Relaxed structures: WMoS4

Hydrostatic pressure was applied to WMoS4. The atoms and the lattice relaxed at each pressure.

WMoS4 (P-6m2), at 0.5 GPa, relaxed in PBE+D3(BJ) (VASP):
{"group": "P-6m2", "cell": {"a": 3.146, "c": 12.021}, "sites": [["Mo", "1a", 0, 0, 0], ["S", "2g", 0, 0, 0.3689], ["S", "2h", "1/3", "2/3", 0.1301], ["W", "1d", "1/3", "2/3", 0.5]]}

WMoS4 (P-6m2), at 1 GPa, relaxed in PBE+D3(BJ) (VASP):
{"group": "P-6m2", "cell": {"a": 3.142, "c": 11.951}, "sites": [["Mo", "1a", 0, 0, 0], ["S", "2g", 0, 0, 0.368], ["S", "2h", "1/3", "2/3", 0.1309], ["W", "1d", "1/3", "2/3", 0.5]]}

WMoS4 (P-6m2), at 1.5 GPa, relaxed in PBE+D3(BJ) (VASP):
{"group": "P-6m2", "cell": {"a": 3.138, "c": 11.889}, "sites": [["Mo", "1a", 0, 0, 0], ["S", "2g", 0, 0, 0.3673], ["S", "2h", "1/3", "2/3", 0.1316], ["W", "1d", "1/3", "2/3", 0.5]]}
